Computed properties of Cd2Sn2SSe3 (P3m1)

Cd2Sn2SSe3 was derived from Cd2Zn2SSe3 (P3m1; itself made from CdSe by substitution) by replacing Zn by Mg, then replacing Mg by Sn.

HSE06: hybrid DFT (our DFT code), gave the structure
r2SCAN: meta-GGA DFT (our DFT code), relaxed for itself
SevenNet-0: machine-learned potential, relaxed for itself

Computing times, on virtual CPUs of a shared AMD EPYC server
Method | k-points | One run
HSE06 (our DFT code) | 7×7×2 | 81 s on 4 CPUs
r2SCAN (our DFT code) | 7×7×2 | 72 s on 1 CPU
LAK (VASP) | 7×7×2 | not given
rMS-RPBEl (VASP) | 7×7×2 | not given
SevenNet-0 | n/a | under 1 s on 1 CPU
One run is the wall time to compute the 8-atom cell from scratch, at fixed geometry with those k-points, plus any analysis of its bands, orbitals and charges, which differs between methods.

A machine-learned potential finds that this structure, once disturbed, distorts and gains at least 61 meV per atom. The formation energy's elemental references include the S8 molecule.

The crystal is trigonal (P3m1). Its primitive cell in POSCAR format:
Cd2Sn2SSe3
1.0
4.2388 0 0
-2.1194 3.6709 0
0 0 16.3949
S Sn Se Cd
1 2 3 2
Direct
0 0 0.9702
0.6667 0.3333 0.4885
0 0 0.7751
0 0 0.4036
0.6667 0.3333 0.1818
0.6667 0.3333 0.6875
0 0 0.2329
0.6667 0.3333 0.012

Property | Method and value
Band gap (eV) | HSE06 gives 1.06, r2SCAN gives 0.75
Formation energy (eV/atom) | HSE06 gives −0.453, r2SCAN gives −0.468, SevenNet-0 gives −0.459
Volume per atom (Å³) | HSE06 gives 31.89, r2SCAN gives 31.64, SevenNet-0 gives 32.31
Harmonic-mean electron mass (m_e) | r2SCAN gives 0.699
Harmonic-mean hole mass (m_e) | r2SCAN gives 0.63
Highest TO phonon at Γ (cm⁻¹) | HSE06 gives 235, r2SCAN gives 238, SevenNet-0 gives 208

In HSE06 the gap is indirect. rMS-RPBEl in the program VASP disagrees on the formation energy, giving −0.327 eV/atom.

At 0 K, HSE06 finds a vibration that is very soft or unstable.